MnRe3Al2 (Amm2)

MnRe3Al2 was derived from Mn2Al (I4/mmm) by replacing 75% of the Mn by Re in an ordered pattern.

How was it computed?
r2SCAN: meta-GGA DFT (our DFT code), gave the structure
HSE06: hybrid DFT (our DFT code), at the r2SCAN geometry
PBEsol: plane-wave DFT (our DFT code), relaxed for itself

Computing times, on virtual CPUs of a shared AMD EPYC server
Method | k-points | One run
r2SCAN (our DFT code) | 10×10×10 | 1.7 min on 1 CPU
r2SCAN (VASP) | 10×10×10 | not given
PBEsol (our DFT code) | 10×10×10 | 61 s on 1 CPU
HSE06 (our DFT code) | 8×8×8 | 90 s on 4 CPUs
RPA@r2SCAN (VASP) | n/a | not given
PBEsol+DMFT (w2dynamics) | 10×10×10 | not given
One run is the wall time to compute the 6-atom cell from scratch, at fixed geometry with those k-points, plus any analysis of its bands, orbitals and charges, which differs between methods. The RPA's time for a cell covers about twenty starts of its program, on the primitive cell and several k-meshes, which count as one run. DMFT's k-points and times are for primitive cells, which can have fewer atoms, and one run covers its bands and all the iterations of its loop.

The properties listed below are for a state with no moment on Mn. The formation energy's elemental references include antiferromagnetic fcc Mn. HSE06 tends to make a metal's bands too wide and its moments too large, so a GGA is often nearer to measurement. The density of states is a broadened average over interpolated bands, and can be 20% or more from the value at the Fermi level itself.

Where are the atoms?
The crystal is orthorhombic (Amm2). Its primitive cell in JSON:
{"lattice_angstrom": [[-1.6777, 3.8068, 0.0], [0.0, 0.0, -4.1606], [-4.3058, -1.8976, -2.0803]], "species": ["Al", "Al", "Re", "Re", "Re", "Mn"], "fractional": [[0.0, 0.9953, 0.0093], [0.5, 0.4978, 0.0044], [0.0, 0.6721, 0.6559], [0.5, 0.1732, 0.6536], [0.0, 0.3307, 0.3386], [0.5, 0.8309, 0.3383]]}

What is known of its stability?
At 0 K, PBEsol finds no imaginary vibration at the zone centre. Its r2SCAN energy of mixing from Mn2Al and Re2Al in the I4/mmm structure is +30 meV/atom. The RPA's numerical error is about 5 meV per atom in a crystal with a clear gap and 15 in one without, or at times three times that, so it doesn't resolve smaller differences. Its formation energies count from magnetic elements whose own energies can be 0.1 to 0.2 eV per atom off. Between two structures, the frozen 4f shell of Re can add up to 5 meV per atom for each 1% by which their volumes differ. In RPA@r2SCAN (VASP), at the r2SCAN geometry, this crystal's formation energy from the elements is −0.228 eV/atom, and its energy of mixing from Mn2Al and Re2Al in the I4/mmm structure is 24.6 meV/atom.

What does the calculation predict?
Property | r2SCAN | HSE06 | PBEsol
Formation energy (eV/atom) | −0.200 | n/a | −0.230
Volume per atom (Å³) | 13.57 | n/a | 13.48
Bulk modulus (GPa) | n/a | n/a | 257
Density of states within 0.4 eV of E_F (states/eV per atom) | 0.52 | 0.43 | 0.53

It has no band gap in r2SCAN, and the states at the Fermi level are mainly Re d and Mn d. It has none in HSE06 either. Dynamical mean-field theory (PBEsol+DMFT in w2dynamics; U = 6 eV and J = 0.76 eV on Mn d) describes the paramagnet at 600 K. Such results depend on U and J. The paramagnet is a Fermi liquid. It has a mass enhancement of 1.2 and no large unscreened d moment.